Relaxed structures: La2PdAgGe2

Films of La2PdAgGe2 with (11-20) faces were cut to different thicknesses. Each has the bulk's composition, and bare surfaces. The in-plane lattice was held at the bulk's, and all atoms relaxed.

The (11-20) surface of La2PdAgGe2 (P-6m2), 4.4 Å film, relaxed in r2SCAN:
12
Lattice="8.4316 0 0 0 7.6562 0 0 0 15.1949" pbc="T T F"
Ag 4.216 6.619 6.248
Ge 0 6.182 6.343
Pd 0 1.067 6.67
Ge 4.216 1.53 6.687
La 2.032 3.785 6.79
La 6.4 3.785 6.79
La 2.032 7.613 8.405
La 6.4 7.613 8.405
Pd 0 4.895 8.524
Ge 4.216 5.358 8.507
Ge 0 2.354 8.852
Ag 4.216 2.791 8.947

The (11-20) surface of La2PdAgGe2 (P-6m2), 4.4 Å film, relaxed in PBEsol:
12
Lattice="8.229 0 0 0 7.6032 0 0 0 15.1949" pbc="T T F"
Ge 0 6.173 6.312
Ag 4.114 6.53 6.299
Ge 4.114 1.485 6.64
Pd 0 1.1 6.682
La 1.97 3.76 6.788
La 6.259 3.76 6.788
La 1.97 7.562 8.407
La 6.259 7.562 8.407
Pd 0 4.902 8.513
Ge 4.114 5.287 8.555
Ge 0 2.372 8.883
Ag 4.114 2.729 8.896

The (11-20) surface of La2PdAgGe2 (P-6m2), 6.6 Å film, relaxed in r2SCAN:
18
Lattice="8.4316 0 0 0 7.6562 0 0 0 17.3898" pbc="T T F"
Ge 4.216 1.54 6.276
Ge 0 6.192 6.399
La 2.048 3.761 6.631
La 6.383 3.761 6.631
Ag 4.216 6.678 6.639
Pd 0 1.048 6.75
La 1.971 0.021 8.695
La 6.461 0.021 8.695
Ag 4.216 2.392 8.695
Ge 0 2.663 8.695
Ge 4.216 5.001 8.695
Pd 0 5.189 8.695
Pd 0 1.048 10.64
La 2.048 3.761 10.759
La 6.383 3.761 10.759
Ag 4.216 6.678 10.751
Ge 0 6.192 10.991
Ge 4.216 1.54 11.114

The (11-20) surface of La2PdAgGe2 (P-6m2), 6.6 Å film, relaxed in PBEsol:
18
Lattice="8.229 0 0 0 7.6032 0 0 0 17.3898" pbc="T T F"
Ge 4.114 1.491 6.289
Ge 0 6.184 6.393
La 1.994 3.742 6.642
La 6.235 3.742 6.642
Ag 4.114 6.585 6.64
Pd 0 1.079 6.748
La 1.93 0.018 8.695
La 6.299 0.018 8.695
Ag 4.114 2.369 8.695
Ge 0 2.654 8.695
Ge 4.114 4.953 8.695
Pd 0 5.17 8.695
Pd 0 1.079 10.642
La 1.994 3.742 10.748
La 6.235 3.742 10.748
Ag 4.114 6.585 10.75
Ge 0 6.184 10.997
Ge 4.114 1.491 11.1

The (11-20) surface of La2PdAgGe2 (P-6m2), 8.8 Å film, relaxed in r2SCAN:
24
Lattice="8.4316 0 0 0 7.6562 0 0 0 19.5847" pbc="T T F"
Ge 0 6.174 6.345
Ge 4.216 1.578 6.433
Ag 4.216 6.687 6.457
Pd 0 1.024 6.711
La 2.017 3.772 6.659
La 6.414 3.772 6.659
Ge 4.216 5.066 8.494
La 2.002 0.005 8.595
La 6.429 0.005 8.595
Ge 0 2.577 8.724
Pd 0 5.137 8.685
Ag 4.216 2.484 8.871
Ag 4.216 6.313 10.714
Pd 0 1.309 10.9
Ge 0 6.405 10.861
La 2.002 3.833 10.99
La 6.429 3.833 10.99
Ge 4.216 1.238 11.091
Pd 0 4.852 12.873
La 2.017 7.6 12.926
La 6.414 7.6 12.926
Ag 4.216 2.859 13.127
Ge 0 2.346 13.239
Ge 4.216 5.406 13.152

The (11-20) surface of La2PdAgGe2 (P-6m2), 8.8 Å film, relaxed in PBEsol:
24
Lattice="8.229 0 0 0 7.6032 0 0 0 19.5847" pbc="T T F"
Ge 0 6.171 6.345
Ge 4.114 1.53 6.4
Ag 4.114 6.608 6.51
Pd 0 1.056 6.729
La 1.959 3.747 6.678
La 6.27 3.747 6.678
Ge 4.114 5.02 8.543
La 1.96 0.005 8.632
La 6.269 0.005 8.632
Ge 0 2.563 8.745
Pd 0 5.106 8.672
Ag 4.114 2.458 8.829
Ag 4.114 6.259 10.756
Ge 0 6.364 10.84
Pd 0 1.304 10.913
Ge 4.114 1.218 11.042
La 1.96 3.806 10.952
La 6.269 3.806 10.952
Pd 0 4.858 12.855
La 1.959 7.549 12.906
La 6.27 7.549 12.906
Ag 4.114 2.806 13.075
Ge 0 2.369 13.24
Ge 4.114 5.332 13.184

The (11-20) surface of La2PdAgGe2 (P-6m2), 11.0 Å film, relaxed in r2SCAN:
30
Lattice="8.4316 0 0 0 7.6562 0 0 0 21.7796" pbc="T T F"
Ge 4.216 1.575 6.285
Ge 0 6.188 6.415
Ag 4.216 6.701 6.516
La 2.034 3.779 6.647
La 6.398 3.779 6.647
Pd 0 1.034 6.699
Ge 4.216 5.089 8.587
La 2.011 0.011 8.65
La 6.421 0.011 8.65
Ag 4.216 2.499 8.708
Ge 0 2.56 8.698
Pd 0 5.102 8.711
Ge 4.216 1.25 10.89
Pd 0 1.289 10.89
La 2.029 3.81 10.89
La 6.403 3.81 10.89
Ag 4.216 6.336 10.89
Ge 0 6.381 10.89
La 2.011 0.011 13.129
La 6.421 0.011 13.129
Ag 4.216 2.499 13.072
Ge 0 2.56 13.082
Pd 0 5.102 13.069
Ge 4.216 5.089 13.192
Pd 0 1.034 15.081
La 2.034 3.779 15.133
La 6.398 3.779 15.133
Ag 4.216 6.701 15.264
Ge 0 6.188 15.364
Ge 4.216 1.575 15.494

The (11-20) surface of La2PdAgGe2 (P-6m2), 11.0 Å film, relaxed in PBEsol:
30
Lattice="8.229 0 0 0 7.6032 0 0 0 21.7796" pbc="T T F"
Ge 4.114 1.522 6.297
Ge 0 6.194 6.405
Ag 4.114 6.614 6.558
Pd 0 1.078 6.716
La 1.974 3.753 6.674
La 6.255 3.753 6.674
Ge 4.114 5.038 8.619
La 1.959 0.005 8.681
La 6.27 0.005 8.681
Ag 4.114 2.47 8.706
Ge 0 2.551 8.73
Pd 0 5.082 8.691
Ge 4.114 1.241 10.89
Pd 0 1.271 10.89
La 1.983 3.789 10.89
La 6.246 3.789 10.89
Ge 0 6.325 10.89
Ag 4.114 6.294 10.89
Ge 0 2.551 13.05
La 1.959 0.005 13.098
La 6.27 0.005 13.098
Ag 4.114 2.47 13.074
Pd 0 5.082 13.089
Ge 4.114 5.038 13.16
Pd 0 1.078 15.063
La 1.974 3.753 15.106
La 6.255 3.753 15.106
Ag 4.114 6.614 15.222
Ge 0 6.194 15.374
Ge 4.114 1.522 15.482
